Relaxed structures: Sc2HfSiO7

The amount of Se in Sc2HfSiO7 was varied, by putting it in place of one O atom (site 3 of 5) in cells of 44, 22 and 11 atoms. In each cell the atoms and the lattice relaxed.

Se substituting for O (site 3 of 5) in Sc2HfSiO7 (Cm), 7.14% Se, relaxed in HSE06:
22
Lattice="-7.262 0 0.6502 2.1086 -4.1103 4.9641 2.1086 4.1103 4.9641" pbc="T T T"
O -3.275 0 1.197
Si -6.234 0 2.697
Hf -2.981 0 3.149
Se -0.49 0 3.675
O -4.962 0 3.758
O 0.818 -2.643 4.139
O 0.818 2.643 4.139
O -2.964 -1.577 4.406
O -2.964 1.577 4.406
Sc -1.145 -2.418 4.97
Sc -1.145 2.418 4.97
Sc -4.749 -1.662 5.349
Sc -4.749 1.662 5.349
O 2.442 0 5.865
O -0.762 -1.365 6.594
O -0.762 1.365 6.594
O -4.132 -2.745 6.854
O -4.132 2.745 6.854
Si -0.789 0 7.467
Hf 3.058 0 7.8
O -2.231 0 8.328
O 0.571 0 8.454

Se substituting for O (site 3 of 5) in Sc2HfSiO7 (Cm), 7.14% Se, relaxed in PBEsol:
22
Lattice="-7.2262 0 0.6259 2.1141 -4.0904 4.958 2.1141 4.0904 4.958" pbc="T T T"
O -3.262 0 1.179
Si -6.197 0 2.678
Hf -2.939 0 3.121
O -4.912 0 3.739
Se -0.468 0 3.709
O 0.817 -2.625 4.13
O 0.817 2.625 4.13
O -2.934 -1.586 4.37
O -2.934 1.586 4.37
Sc -1.129 -2.406 4.95
Sc -1.129 2.406 4.95
Sc -4.717 -1.655 5.31
Sc -4.717 1.655 5.31
O 2.431 0 5.849
O -0.733 -1.374 6.578
O -0.733 1.374 6.578
O -4.088 -2.713 6.828
O -4.088 2.713 6.828
Si -0.756 0 7.454
Hf 3.046 0 7.783
O -2.205 0 8.317
O 0.624 0 8.426

Se substituting for O (site 3 of 5) in Sc2HfSiO7 (Cm), 7.14% Se, relaxed in r2SCAN:
22
Lattice="-7.2728 0 0.6335 2.1233 -4.0973 4.9663 2.1233 4.0973 4.9663" pbc="T T T"
O -3.301 0 1.185
Si -6.221 0 2.682
Hf -2.979 0 3.131
Se -0.493 0 3.65
O -4.959 0 3.752
O 0.825 -2.637 4.144
O 0.825 2.637 4.144
O -2.961 -1.578 4.389
O -2.961 1.578 4.389
Sc -1.143 -2.407 4.961
Sc -1.143 2.407 4.961
Sc -4.748 -1.661 5.333
Sc -4.748 1.661 5.333
O 2.445 0 5.871
O -0.75 -1.368 6.596
O -0.75 1.368 6.596
O -4.096 -2.727 6.845
O -4.096 2.727 6.845
Si -0.771 0 7.471
Hf 3.081 0 7.801
O -2.215 0 8.335
O 0.596 0 8.446

Se substituting for O (site 3 of 5) in Sc2HfSiO7 (Cm), 7.14% Se, relaxed in r2SCAN+D3(BJ)-ATM:
22
Lattice="-7.2576 0 0.6222 2.1261 -4.0781 4.9615 2.1261 4.0781 4.9615" pbc="T T T"
O -3.308 0 1.174
Si -6.2 0 2.671
Hf -2.967 0 3.113
Se -0.489 0 3.643
O -4.942 0 3.743
O 0.827 -2.624 4.141
O 0.827 2.624 4.141
O -2.949 -1.574 4.375
O -2.949 1.574 4.375
Sc -1.136 -2.393 4.949
Sc -1.136 2.393 4.949
Sc -4.732 -1.657 5.315
Sc -4.732 1.657 5.315
O 2.439 0 5.863
O -0.735 -1.368 6.591
O -0.735 1.368 6.591
O -4.07 -2.706 6.834
O -4.07 2.706 6.834
Si -0.755 0 7.462
Hf 3.079 0 7.787
O -2.198 0 8.327
O 0.616 0 8.429

Se substituting for O (site 3 of 5) in Sc2HfSiO7 (Cm), 14.3% Se, relaxed in HSE06:
11
Lattice="-1.7071 0 5.3352 3.8171 -4.0878 -0.4085 3.8171 4.0878 -0.4085" pbc="T T T"
O 4.093 0 0.424
O 0.949 -1.386 1.259
O 0.949 1.386 1.259
Si 0.995 0 2.032
Hf 4.387 0 2.432
O 2.335 0 3.017
Se -0.68 0 3.544
O 4.484 -1.495 3.736
O 4.484 1.495 3.736
Sc 2.54 -1.718 4.578
Sc 2.54 1.718 4.578

Se substituting for O (site 3 of 5) in Sc2HfSiO7 (Cm), 14.3% Se, relaxed in PBEsol:
11
Lattice="-1.6884 0 5.3119 3.8044 -4.0644 -0.3974 3.8044 4.0644 -0.3974" pbc="T T T"
O 4.069 0 0.428
O 0.952 -1.4 1.261
O 0.952 1.4 1.261
Si 0.997 0 2.032
Hf 4.391 0 2.424
O 2.349 0 3.017
Se -0.668 0 3.557
O 4.479 -1.497 3.73
O 4.479 1.497 3.73
Sc 2.535 -1.705 4.558
Sc 2.535 1.705 4.558

Se substituting for O (site 3 of 5) in Sc2HfSiO7 (Cm), 14.3% Se, relaxed in r2SCAN:
11
Lattice="-1.7018 0 5.3278 3.8241 -4.0767 -0.4019 3.8241 4.0767 -0.4019" pbc="T T T"
O 4.075 0 0.433
O 0.972 -1.391 1.262
O 0.972 1.391 1.262
Si 1.013 0 2.033
Hf 4.401 0 2.435
O 2.348 0 3.023
Se -0.686 0 3.518
O 4.497 -1.492 3.746
O 4.497 1.492 3.746
Sc 2.546 -1.715 4.577
Sc 2.546 1.715 4.577

Se substituting for O (site 3 of 5) in Sc2HfSiO7 (Cm), 14.3% Se, relaxed in r2SCAN+D3(BJ)-ATM:
11
Lattice="-1.6935 0 5.3145 3.8178 -4.058 -0.397 3.8178 4.058 -0.397" pbc="T T T"
O 4.054 0 0.434
O 0.978 -1.393 1.265
O 0.978 1.393 1.265
Si 1.018 0 2.03
Hf 4.399 0 2.429
O 2.35 0 3.022
Se -0.682 0 3.507
O 4.494 -1.487 3.744
O 4.494 1.487 3.744
Sc 2.543 -1.708 4.567
Sc 2.543 1.708 4.567
